Relaxed structures: LaScP2

The outermost plane of La on both faces of a (11-20) film of LaScP2 was replaced by Y, Sm or Lu. The film has 24 atoms in its cell. They relaxed, at the in-plane lattice that an earlier step gave it.

A (11-20) film of LaScP2, about 12 Å thick (on the ordered crystal's own axes), relaxed in PBEsol (our DFT code):
24
Lattice="6.8534 -0.0001 0 -2.3131 6.4968 0 0 0 22.954" pbc="T T F"
P 1.416 1.612 6.499
La -1.157 3.248 6.465
P 3.124 4.885 6.499
Sc 3.427 0 6.869
La 0 0 8.415
Sc 2.27 3.248 8.421
P 4.458 1.664 8.466
P 0.082 4.833 8.466
Sc 3.427 0 10.541
P 1.33 1.689 10.473
La -1.157 3.248 10.545
P 3.21 4.808 10.473
La 0 0 12.409
Sc 2.27 3.248 12.413
P 4.367 1.56 12.481
P 0.174 4.937 12.481
Sc 3.427 0 14.533
P 1.239 1.584 14.488
La -1.157 3.248 14.539
P 3.301 4.913 14.488
Sc 2.27 3.248 16.085
La 0 0 16.489
P 4.281 1.637 16.455
P 0.26 4.86 16.455

A (11-20) film of LaScP2, about 12 Å thick (on the ordered crystal's own axes), relaxed in vdW-DF3-opt1 (Quantum ESPRESSO):
24
Lattice="6.8534 -0.0001 0 -2.3131 6.4968 0 0 0 22.954" pbc="T T F"
La -1.157 3.248 6.419
P 1.417 1.612 6.457
P 3.124 4.884 6.457
Sc 3.427 0 6.839
La 0 0 8.397
P 4.45 1.663 8.45
Sc 2.27 3.248 8.4
P 0.09 4.834 8.45
Sc 3.427 0 10.534
P 1.335 1.69 10.464
La -1.157 3.248 10.537
P 3.206 4.807 10.464
La 0 0 12.417
Sc 2.27 3.248 12.42
P 4.362 1.559 12.49
P 0.178 4.938 12.49
P 1.247 1.586 14.504
P 3.294 4.911 14.504
Sc 3.427 0 14.554
La -1.157 3.248 14.557
Sc 2.27 3.248 16.115
La 0 0 16.535
P 4.28 1.636 16.497
P 0.26 4.861 16.497

A (11-20) film of LaScP2, about 12 Å thick (on the ordered crystal's own axes), relaxed in r2SCAN (our DFT code):
24
Lattice="6.8534 -0.0001 0 -2.3131 6.4968 0 0 0 22.954" pbc="T T F"
La -1.157 3.248 6.318
P 1.411 1.591 6.37
P 3.129 4.906 6.37
Sc 3.427 0 6.778
La 0 0 8.336
Sc 2.27 3.248 8.306
P 4.46 1.679 8.382
P 0.08 4.818 8.382
Sc 3.427 0 10.535
P 1.332 1.681 10.452
La -1.157 3.248 10.511
P 3.209 4.815 10.452
La 0 0 12.443
Sc 2.27 3.248 12.419
P 4.365 1.567 12.502
P 0.175 4.93 12.502
Sc 3.427 0 14.648
P 1.237 1.57 14.572
La -1.157 3.248 14.618
P 3.303 4.927 14.572
Sc 2.27 3.248 16.176
La 0 0 16.636
P 4.286 1.657 16.584
P 0.254 4.839 16.584

A (11-20) film of LaScP2, about 12 Å thick (on the ordered crystal's own axes), relaxed in HSE06 (our DFT code):
24
Lattice="6.8534 -0.0001 0 -2.3131 6.4968 0 0 0 22.954" pbc="T T F"
P 1.415 1.587 6.391
La -1.157 3.248 6.358
P 3.125 4.909 6.391
Sc 3.427 0 6.798
La 0 0 8.343
Sc 2.27 3.248 8.315
P 4.463 1.678 8.4
P 0.077 4.819 8.4
Sc 3.427 0 10.54
P 1.33 1.682 10.456
La -1.157 3.248 10.521
P 3.21 4.815 10.456
La 0 0 12.433
Sc 2.27 3.248 12.414
P 4.367 1.566 12.498
P 0.173 4.93 12.498
Sc 3.427 0 14.639
P 1.233 1.57 14.554
La -1.157 3.248 14.611
P 3.307 4.926 14.554
Sc 2.27 3.248 16.156
La 0 0 16.596
P 4.282 1.661 16.563
P 0.258 4.836 16.563

A (11-20) film of LaScP2, about 12 Å thick (on the ordered crystal's own axes), relaxed in HISS (our DFT code):
24
Lattice="6.8534 -0.0001 0 -2.3131 6.4968 0 0 0 22.954" pbc="T T F"
La -1.157 3.248 6.347
P 1.415 1.583 6.387
P 3.125 4.914 6.387
Sc 3.427 0 6.796
La 0 0 8.333
Sc 2.27 3.248 8.302
P 4.463 1.679 8.393
P 0.077 4.817 8.393
Sc 3.427 0 10.545
P 1.33 1.679 10.456
La -1.157 3.248 10.519
P 3.21 4.818 10.456
La 0 0 12.435
Sc 2.27 3.248 12.409
P 4.367 1.569 12.498
P 0.173 4.928 12.498
P 1.234 1.569 14.561
La -1.157 3.248 14.621
P 3.307 4.928 14.561
Sc 3.427 0 14.652
Sc 2.27 3.248 16.158
La 0 0 16.607
P 4.282 1.665 16.568
P 0.259 4.832 16.568

A (11-20) film of LaScP2, about 12 Å thick (on the ordered crystal's own axes), with Y for the outermost La, relaxed in PBEsol (our DFT code):
24
Lattice="6.8534 -0.0001 0 -2.3131 6.4968 0 0 0 23.0259" pbc="T T F"
P 1.334 1.667 6.541
P 3.206 4.829 6.541
Y -1.157 3.248 6.738
Sc 3.427 0 6.866
La 0 0 8.448
P 4.441 1.641 8.501
Sc 2.27 3.248 8.454
P 0.1 4.856 8.501
P 1.329 1.687 10.51
P 3.211 4.81 10.51
Sc 3.427 0 10.579
La -1.157 3.248 10.589
La 0 0 12.436
Sc 2.27 3.248 12.447
P 4.368 1.561 12.516
P 0.172 4.935 12.516
P 1.256 1.608 14.525
P 3.284 4.889 14.525
Sc 3.427 0 14.572
La -1.157 3.248 14.578
Sc 2.27 3.248 16.16
Y 0 0 16.288
P 4.362 1.581 16.485
P 0.178 4.916 16.485

A (11-20) film of LaScP2, about 12 Å thick (on the ordered crystal's own axes), with Y for the outermost La, relaxed in vdW-DF3-opt1 (Quantum ESPRESSO):
24
Lattice="6.8534 -0.0001 0 -2.3131 6.4968 0 0 0 23.0259" pbc="T T F"
P 1.332 1.669 6.498
P 3.208 4.828 6.498
Y -1.157 3.248 6.695
Sc 3.427 0 6.824
La 0 0 8.431
Sc 2.27 3.248 8.431
P 4.433 1.64 8.477
P 0.107 4.856 8.477
P 1.334 1.689 10.502
P 3.206 4.808 10.502
Sc 3.427 0 10.566
La -1.157 3.248 10.58
La 0 0 12.446
P 4.363 1.56 12.524
Sc 2.27 3.248 12.46
P 0.178 4.937 12.524
P 1.263 1.608 14.549
P 3.277 4.889 14.549
Sc 3.427 0 14.595
La -1.157 3.248 14.595
Sc 2.27 3.248 16.202
Y 0 0 16.331
P 4.364 1.58 16.528
P 0.176 4.917 16.528

A (11-20) film of LaScP2, about 12 Å thick (on the ordered crystal's own axes), with Y for the outermost La, relaxed in r2SCAN (our DFT code):
24
Lattice="6.8534 -0.0001 0 -2.3131 6.4968 0 0 0 23.0259" pbc="T T F"
P 1.321 1.646 6.421
P 3.219 4.851 6.421
Y -1.157 3.248 6.597
Sc 3.427 0 6.759
Sc 2.27 3.248 8.328
La 0 0 8.371
P 4.441 1.654 8.406
P 0.099 4.843 8.406
P 1.33 1.679 10.497
P 3.211 4.817 10.497
Sc 3.427 0 10.572
La -1.157 3.248 10.553
La 0 0 12.473
P 4.367 1.569 12.529
Sc 2.27 3.248 12.454
P 0.173 4.928 12.529
P 1.256 1.595 14.62
P 3.285 4.902 14.62
Sc 3.427 0 14.698
La -1.157 3.248 14.655
Sc 2.27 3.248 16.267
Y 0 0 16.429
P 4.375 1.602 16.605
P 0.165 4.895 16.605

A (11-20) film of LaScP2, about 12 Å thick (on the ordered crystal's own axes), with Y for the outermost La, relaxed in HSE06 (our DFT code):
24
Lattice="6.8534 -0.0001 0 -2.3131 6.4968 0 0 0 23.0259" pbc="T T F"
P 1.33 1.642 6.438
P 3.21 4.855 6.438
Y -1.157 3.248 6.62
Sc 3.427 0 6.779
Sc 2.27 3.248 8.335
La 0 0 8.375
P 4.445 1.654 8.422
P 0.095 4.842 8.422
P 1.327 1.679 10.501
P 3.213 4.817 10.501
Sc 3.427 0 10.576
La -1.157 3.248 10.561
La 0 0 12.465
P 4.37 1.569 12.525
Sc 2.27 3.248 12.45
P 0.171 4.928 12.525
P 1.252 1.594 14.604
P 3.288 4.903 14.604
Sc 3.427 0 14.691
La -1.157 3.248 14.651
Sc 2.27 3.248 16.247
Y 0 0 16.406
P 4.367 1.607 16.588
P 0.174 4.89 16.588

A (11-20) film of LaScP2, about 12 Å thick (on the ordered crystal's own axes), with Y for the outermost La, relaxed in HISS (our DFT code):
24
Lattice="6.8534 -0.0001 0 -2.3131 6.4968 0 0 0 23.0259" pbc="T T F"
P 1.328 1.638 6.443
P 3.212 4.859 6.443
Y -1.157 3.248 6.611
Sc 3.427 0 6.779
Sc 2.27 3.248 8.323
La 0 0 8.367
P 4.445 1.656 8.415
P 0.095 4.84 8.415
P 1.327 1.678 10.503
P 3.213 4.819 10.503
Sc 3.427 0 10.58
La -1.157 3.248 10.558
Sc 2.27 3.248 12.446
La 0 0 12.468
P 4.37 1.57 12.522
P 0.171 4.926 12.522
P 1.252 1.592 14.611
P 3.289 4.905 14.611
Sc 3.427 0 14.703
La -1.157 3.248 14.658
Sc 2.27 3.248 16.247
Y 0 0 16.415
P 4.369 1.61 16.583
P 0.172 4.886 16.583

A (11-20) film of LaScP2, about 12 Å thick (on the ordered crystal's own axes), with Lu for the outermost La, relaxed in PBEsol (our DFT code):
24
Lattice="6.8534 -0.0001 0 -2.3131 6.4968 0 0 0 23.0259" pbc="T T F"
P 1.279 1.71 6.547
P 3.261 4.786 6.547
Sc 3.427 0 6.849
Lu -1.157 3.248 6.824
La 0 0 8.447
P 4.433 1.631 8.493
Sc 2.27 3.248 8.458
P 0.108 4.865 8.493
P 1.328 1.685 10.512
P 3.212 4.811 10.512
Sc 3.427 0 10.579
La -1.157 3.248 10.591
La 0 0 12.435
Sc 2.27 3.248 12.447
P 4.369 1.563 12.514
P 0.171 4.934 12.514
P 1.264 1.617 14.533
P 3.276 4.88 14.533
Sc 3.427 0 14.568
La -1.157 3.248 14.579
Lu 0 0 16.202
Sc 2.27 3.248 16.177
P 4.418 1.538 16.479
P 0.123 4.959 16.479

A (11-20) film of LaScP2, about 12 Å thick (on the ordered crystal's own axes), with Lu for the outermost La, relaxed in r2SCAN (our DFT code):
24
Lattice="6.8534 -0.0001 0 -2.3131 6.4968 0 0 0 23.0259" pbc="T T F"
P 1.261 1.689 6.43
P 3.279 4.808 6.43
Sc 3.427 0 6.734
Lu -1.157 3.248 6.69
Sc 2.27 3.248 8.326
La 0 0 8.37
P 4.432 1.643 8.395
P 0.108 4.854 8.395
P 1.329 1.678 10.501
P 3.212 4.819 10.501
Sc 3.427 0 10.571
La -1.157 3.248 10.555
La 0 0 12.471
P 4.368 1.571 12.525
Sc 2.27 3.248 12.455
P 0.172 4.926 12.525
P 1.264 1.605 14.631
P 3.276 4.892 14.631
Sc 3.427 0 14.7
La -1.157 3.248 14.656
Lu 0 0 16.336
Sc 2.27 3.248 16.291
P 4.436 1.559 16.595
P 0.105 4.937 16.595

A (11-20) film of LaScP2, about 12 Å thick (on the ordered crystal's own axes), with Lu for the outermost La, relaxed in HSE06 (our DFT code):
24
Lattice="6.8534 -0.0001 0 -2.3131 6.4968 0 0 0 23.0259" pbc="T T F"
P 1.291 1.669 6.45
P 3.249 4.827 6.45
Lu -1.157 3.248 6.694
Sc 3.427 0 6.762
Sc 2.27 3.248 8.336
La 0 0 8.374
P 4.438 1.646 8.416
P 0.103 4.851 8.416
P 1.326 1.679 10.506
P 3.214 4.818 10.506
Sc 3.427 0 10.576
La -1.157 3.248 10.562
La 0 0 12.463
P 4.37 1.569 12.52
Sc 2.27 3.248 12.45
P 0.17 4.927 12.52
P 1.259 1.602 14.609
P 3.281 4.894 14.609
Sc 3.427 0 14.69
La -1.157 3.248 14.652
Lu 0 0 16.332
Sc 2.27 3.248 16.264
P 4.406 1.579 16.576
P 0.135 4.918 16.576

A (11-20) film of LaScP2, about 12 Å thick (on the ordered crystal's own axes), with Lu for the outermost La, relaxed in HISS (our DFT code):
24
Lattice="6.8534 -0.0001 0 -2.3131 6.4968 0 0 0 23.0259" pbc="T T F"
P 1.288 1.667 6.45
P 3.253 4.83 6.45
Lu -1.157 3.248 6.684
Sc 3.427 0 6.758
Sc 2.27 3.248 8.317
La 0 0 8.364
P 4.439 1.649 8.406
P 0.102 4.848 8.406
P 1.326 1.677 10.508
P 3.214 4.82 10.508
Sc 3.427 0 10.581
La -1.157 3.248 10.559
Sc 2.27 3.248 12.445
La 0 0 12.467
P 4.371 1.572 12.518
P 0.17 4.925 12.518
P 1.258 1.599 14.62
P 3.282 4.897 14.62
Sc 3.427 0 14.708
La -1.157 3.248 14.662
Lu 0 0 16.342
Sc 2.27 3.248 16.268
P 4.409 1.582 16.576
P 0.131 4.915 16.576
